Relaxed structures: Ge2SbGaTe5

In Ge2SbGaTe5, one Ga atom in 4 was replaced by Mg, Zn or Cd. All runs used one cell of 36 atoms, in which the atoms and the lattice relaxed.

Mg substituting for Ga in Ge2SbGaTe5 (P3m1), 1 in 4, relaxed in rev-vdW-DF2 (Quantum ESPRESSO):
{"group": "P3m1", "cell": {"a": 8.403, "c": 16.778}, "sites": [["Ga", "3d", 0.5056, 0.0112, 0.3302], ["Ge", "1b", "1/3", "2/3", 0.1051], ["Ge", "1c", "2/3", "1/3", 0.8983], ["Ge", "3d", 0.1684, 0.3367, 0.9021], ["Ge", "3d", 0.3295, 0.1647, 0.1121], ["Mg", "1a", 0, 0, 0.3136], ["Sb", "1a", 0, 0, 0.6732], ["Sb", "3d", 0.5009, 0.0018, 0.6762], ["Te", "1a", 0, 0, 0.0044], ["Te", "1b", "1/3", "2/3", 0.4025], ["Te", "1b", "1/3", "2/3", 0.7994], ["Te", "1c", "2/3", "1/3", 0.21], ["Te", "1c", "2/3", "1/3", 0.572], ["Te", "3d", 0.1672, 0.3344, 0.2075], ["Te", "3d", 0.1672, 0.3344, 0.5694], ["Te", "3d", 0.3309, 0.1654, 0.408], ["Te", "3d", 0.3322, 0.1661, 0.7983], ["Te", "3d", 0.5007, 0.0014, 0.0034]]}

Zn substituting for Ga in Ge2SbGaTe5 (P3m1), 1 in 4, relaxed in rev-vdW-DF2 (Quantum ESPRESSO):
{"group": "P3m1", "cell": {"a": 8.38, "c": 16.742}, "sites": [["Ga", "3d", 0.5005, 0.0009, 0.3236], ["Ge", "1b", "1/3", "2/3", 0.1162], ["Ge", "1c", "2/3", "1/3", 0.9052], ["Ge", "3d", 0.1673, 0.3345, 0.9002], ["Ge", "3d", 0.3321, 0.1661, 0.1099], ["Sb", "1a", 0, 0, 0.6772], ["Sb", "3d", 0.5003, 0.0007, 0.6741], ["Te", "1a", 0, 0, 0.0041], ["Te", "1b", "1/3", "2/3", 0.4048], ["Te", "1b", "1/3", "2/3", 0.7985], ["Te", "1c", "2/3", "1/3", 0.2077], ["Te", "1c", "2/3", "1/3", 0.5694], ["Te", "3d", 0.0002, 0.5001, 0.004], ["Te", "3d", 0.1659, 0.3318, 0.5687], ["Te", "3d", 0.1661, 0.3321, 0.2091], ["Te", "3d", 0.3339, 0.167, 0.7981], ["Te", "3d", 0.3368, 0.1684, 0.4049], ["Zn", "1a", 0, 0, 0.3386]]}

Cd substituting for Ga in Ge2SbGaTe5 (P3m1), 1 in 4, relaxed in rev-vdW-DF2 (Quantum ESPRESSO):
{"group": "P3m1", "cell": {"a": 8.418, "c": 16.719}, "sites": [["Cd", "1a", 0, 0, 0.3221], ["Ga", "3d", 0.5023, 0.0047, 0.3271], ["Ge", "1b", "1/3", "2/3", 0.1093], ["Ge", "1c", "2/3", "1/3", 0.9015], ["Ge", "3d", 0.1671, 0.3343, 0.9007], ["Ge", "3d", 0.3323, 0.1661, 0.1105], ["Sb", "1a", 0, 0, 0.6755], ["Sb", "3d", 0.5003, 0.0007, 0.6752], ["Te", "1a", 0, 0, 0.0044], ["Te", "1b", "1/3", "2/3", 0.4052], ["Te", "1b", "1/3", "2/3", 0.7997], ["Te", "1c", "2/3", "1/3", 0.2083], ["Te", "1c", "2/3", "1/3", 0.5709], ["Te", "3d", 0.1665, 0.333, 0.5692], ["Te", "3d", 0.169, 0.3381, 0.2076], ["Te", "3d", 0.3328, 0.1664, 0.7983], ["Te", "3d", 0.3423, 0.1711, 0.4089], ["Te", "3d", 0.5009, 0.0017, 0.0035]]}
